Relaxed structures: Pd5Zn

In Pd5Zn, every Zn atom was replaced by Mg, Cd, In or Hg. Each began in the structure of Pd5Zn, and the atoms and the lattice relaxed within its symmetry.

Pd5Zn (Cmmm), relaxed in LDA (VASP):
{"group": "Cmmm", "cell": {"a": 3.787, "b": 11.444, "c": 3.859}, "sites": [["Pd", "2a", 0, 0, 0], ["Pd", "4i", 0, 0.3346, 0], ["Pd", "4j", 0, 0.1637, 0.5], ["Zn", "2c", 0, 0.5, 0.5]]}

Pd5Zn (Cmmm), relaxed in r2SCAN+SOC (our DFT code):
{"group": "Cmmm", "cell": {"a": 3.83, "b": 11.655, "c": 3.932}, "sites": [["Pd", "2a", 0, 0, 0], ["Pd", "4i", 0, 0.335, 0], ["Pd", "4j", 0, 0.1632, 0.5], ["Zn", "2c", 0, 0.5, 0.5]]}

Pd5Zn (Cmmm), relaxed in MS-PBEl (VASP):
{"group": "Cmmm", "cell": {"a": 3.845, "b": 11.594, "c": 3.894}, "sites": [["Pd", "2a", 0, 0, 0], ["Pd", "4i", 0, 0.3345, 0], ["Pd", "4j", 0, 0.1634, 0.5], ["Zn", "2c", 0, 0.5, 0.5]]}

Pd5Zn (Cmmm), relaxed in HSE06 (our DFT code):
{"group": "Cmmm", "cell": {"a": 3.773, "b": 11.793, "c": 3.969}, "sites": [["Pd", "2a", 0, 0, 0], ["Pd", "4i", 0, 0.3351, 0], ["Pd", "4j", 0, 0.1638, 0.5], ["Zn", "2c", 0, 0.5, 0.5]]}

Pd5Cd (Cmmm), relaxed in PBEsol (our DFT code):
{"group": "Cmmm", "cell": {"a": 3.883, "b": 11.846, "c": 3.947}, "sites": [["Cd", "2c", 0, 0.5, 0.5], ["Pd", "2a", 0, 0, 0], ["Pd", "4i", 0, 0.331, 0], ["Pd", "4j", 0, 0.1683, 0.5]]}

Pd5Cd (Cmmm), relaxed in HSE06 (our DFT code):
{"group": "Cmmm", "cell": {"a": 3.852, "b": 12.099, "c": 4.013}, "sites": [["Cd", "2c", 0, 0.5, 0.5], ["Pd", "2a", 0, 0, 0], ["Pd", "4i", 0, 0.332, 0], ["Pd", "4j", 0, 0.1684, 0.5]]}

Pd5In (Cmmm), relaxed in HSE06 (our DFT code):
{"group": "Cmmm", "cell": {"a": 3.961, "b": 11.556, "c": 4.097}, "sites": [["In", "2c", 0, 0.5, 0.5], ["Pd", "2a", 0, 0, 0], ["Pd", "4i", 0, 0.3326, 0], ["Pd", "4j", 0, 0.1671, 0.5]]}

Pd5Hg (Cmmm), relaxed in PBEsol (our DFT code):
{"group": "Cmmm", "cell": {"a": 3.901, "b": 11.88, "c": 3.958}, "sites": [["Hg", "2c", 0, 0.5, 0.5], ["Pd", "2a", 0, 0, 0], ["Pd", "4i", 0, 0.3303, 0], ["Pd", "4j", 0, 0.1691, 0.5]]}

Pd5Hg (Cmmm), relaxed in LDA (VASP):
{"group": "Cmmm", "cell": {"a": 3.876, "b": 11.791, "c": 3.927}, "sites": [["Hg", "2c", 0, 0.5, 0.5], ["Pd", "2a", 0, 0, 0], ["Pd", "4i", 0, 0.33, 0], ["Pd", "4j", 0, 0.1693, 0.5]]}

Pd5Hg (Cmmm), relaxed in r2SCAN+SOC (our DFT code):
{"group": "Cmmm", "cell": {"a": 3.916, "b": 12.023, "c": 3.994}, "sites": [["Hg", "2c", 0, 0.5, 0.5], ["Pd", "2a", 0, 0, 0], ["Pd", "4i", 0, 0.3307, 0], ["Pd", "4j", 0, 0.169, 0.5]]}

Pd5Hg (Cmmm), relaxed in MS-PBEl (VASP):
{"group": "Cmmm", "cell": {"a": 3.918, "b": 11.961, "c": 3.981}, "sites": [["Hg", "2c", 0, 0.5, 0.5], ["Pd", "2a", 0, 0, 0], ["Pd", "4i", 0, 0.3299, 0], ["Pd", "4j", 0, 0.1691, 0.5]]}

Pd5Hg (Cmmm), relaxed in HSE06 (our DFT code):
{"group": "Cmmm", "cell": {"a": 3.858, "b": 12.157, "c": 4.024}, "sites": [["Hg", "2c", 0, 0.5, 0.5], ["Pd", "2a", 0, 0, 0], ["Pd", "4i", 0, 0.3315, 0], ["Pd", "4j", 0, 0.169, 0.5]]}

Pd5Hg (Cmmm), held on the lattice of Pd5Zn, relaxed in r2SCAN (our DFT code):
{"group": "Cmmm", "cell": {"a": 3.826, "b": 11.655, "c": 3.936}, "sites": [["Hg", "2c", 0, 0.5, 0.5], ["Pd", "2a", 0, 0, 0], ["Pd", "4i", 0, 0.3309, 0], ["Pd", "4j", 0, 0.1689, 0.5]]}

Pd5Hg (Cmmm), held on the lattice of Pd5Zn, relaxed in PBEsol (our DFT code):
{"group": "Cmmm", "cell": {"a": 3.818, "b": 11.547, "c": 3.892}, "sites": [["Hg", "2c", 0, 0.5, 0.5], ["Pd", "2a", 0, 0, 0], ["Pd", "4i", 0, 0.3306, 0], ["Pd", "4j", 0, 0.1688, 0.5]]}

Pd5Hg (Cmmm), held on the lattice of Pd5Zn, relaxed in HSE06 (our DFT code):
{"group": "Cmmm", "cell": {"a": 3.773, "b": 11.792, "c": 3.969}, "sites": [["Hg", "2c", 0, 0.5, 0.5], ["Pd", "2a", 0, 0, 0], ["Pd", "4i", 0, 0.3316, 0], ["Pd", "4j", 0, 0.1688, 0.5]]}
